Crystal record: Au2CuGa (Fm-3m)

This crystal was built from Ni2CuSn (Fm-3m) by replacing Ni by Au, then replacing Sn by Ga.

Method
The geometry is from r2SCAN (VASP, 500 eV cutoff) under symmetry constraints. Values from PBEsol (VASP) and the machine-learned potential PET-MAD-S 1.6 follow a separate relaxation.

Computing times, on virtual CPUs of a shared Intel Xeon server
Method | k-points | One run
r2SCAN (VASP) | 10×10×10 | 2.8 min on 1 CPU
PBEsol (VASP) | 10×10×10 | 27 s on 1 CPU
r2SCAN+rVV10 (VASP) | 10×10×10 | 4.8 min on 1 CPU
PET-MAD-S 1.6 | n/a | under 1 s on 1 CPU
One run is the wall time to compute the 4-atom cell from scratch, at fixed geometry with those k-points, plus any analysis of its bands, orbitals and charges, which differs between methods.

A machine-learned potential finds that this structure, once disturbed, distorts and gains at least 16 meV per atom. The Fermi velocity is from interpolated bands, which at times puts it 10 to 20% too low. The density of states is a broadened average over interpolated bands, and can be 20% or more from the value at the Fermi level itself.

Properties
Property | Method and value
Formation energy (eV/atom) | r2SCAN gives −0.092, PBEsol gives −0.124, PET-MAD-S 1.6 gives −0.086
Volume per atom (Å³) | r2SCAN gives 15.38, PBEsol gives 15.07, PET-MAD-S 1.6 gives 15.20
Density of states at E_F (states/eV per atom) | r2SCAN gives 0.27, PBEsol gives 0.28
Mean Fermi velocity (10⁵ m/s) | r2SCAN gives 12.7, PBEsol gives 12.0

It has no band gap in r2SCAN.

Stability
At 0 K, PET-MAD-S 1.6 finds almost no stiffness against one strain.

Structure
The crystal is cubic (Fm-3m). Its primitive cell in POSCAR format:
Au2CuGa
1.0
3.1333 2.2156 2.2156
3.1333 2.2156 -2.2156
0 4.4312 0
Au Cu Ga
2 1 1
Direct
0.25 0.25 0.25
0.75 0.75 0.75
0 0 0
0.5 0.5 0.5